Relaxed structures: Cd2AsCl

Films of Cd2AsCl with (11-20) faces were cut to different thicknesses. Each has the bulk's composition, and bare surfaces. Indices refer to the conventional cell of the ordered crystal (P3m1). The in-plane lattice was held at the bulk's, and all atoms relaxed.

Cd2AsCl (P3m1), relaxed in PBEsol (VASP):
{"group": "P3m1", "cell": {"a": 4.433, "c": 6.757}, "sites": [["As", "1b", "1/3", "2/3", 0.9081], ["Cd", "1a", 0, 0, 0.9364], ["Cd", "1b", "1/3", "2/3", 0.5325], ["Cl", "1a", 0, 0, 0.3747]]}

The (11-20) surface of Cd2AsCl (P3m1), 6.7 Å film, relaxed in PBEsol (VASP):
12
Lattice="6.757 0 0 0 7.6781 0 0 0 17.4357" pbc="T T F"
As 0.657 3.622 6.169
Cd 3.009 4.145 6.848
Cl 4.354 6.302 6.865
Cd 0.379 6.001 7.054
Cd 3.154 0.063 8.718
As 0.632 0.261 8.718
Cl 4.279 2.623 8.718
Cd 0.44 2.982 8.718
Cd 0.379 6.001 10.382
Cd 3.009 4.145 10.588
Cl 4.354 6.302 10.571
As 0.657 3.622 11.267

The (11-20) surface of Cd2AsCl (P3m1), 8.9 Å film, relaxed in PBEsol (VASP):
16
Lattice="6.757 0 0 0 7.6781 0 0 0 19.6535" pbc="T T F"
As 0.702 3.852 5.935
Cd 2.996 4.105 6.91
Cl 4.391 6.235 7.243
Cd 0.423 5.95 7.374
Cd 0.396 2.664 8.24
Cl 4.266 2.558 8.649
Cd 3.102 0.055 8.866
As 0.592 0.175 9.071
As 0.592 4.014 10.583
Cd 3.102 3.894 10.787
Cl 4.266 6.397 11.005
Cd 0.396 6.503 11.414
Cd 0.423 2.111 12.28
Cl 4.391 2.396 12.411
Cd 2.996 0.266 12.744
As 0.702 0.012 13.719
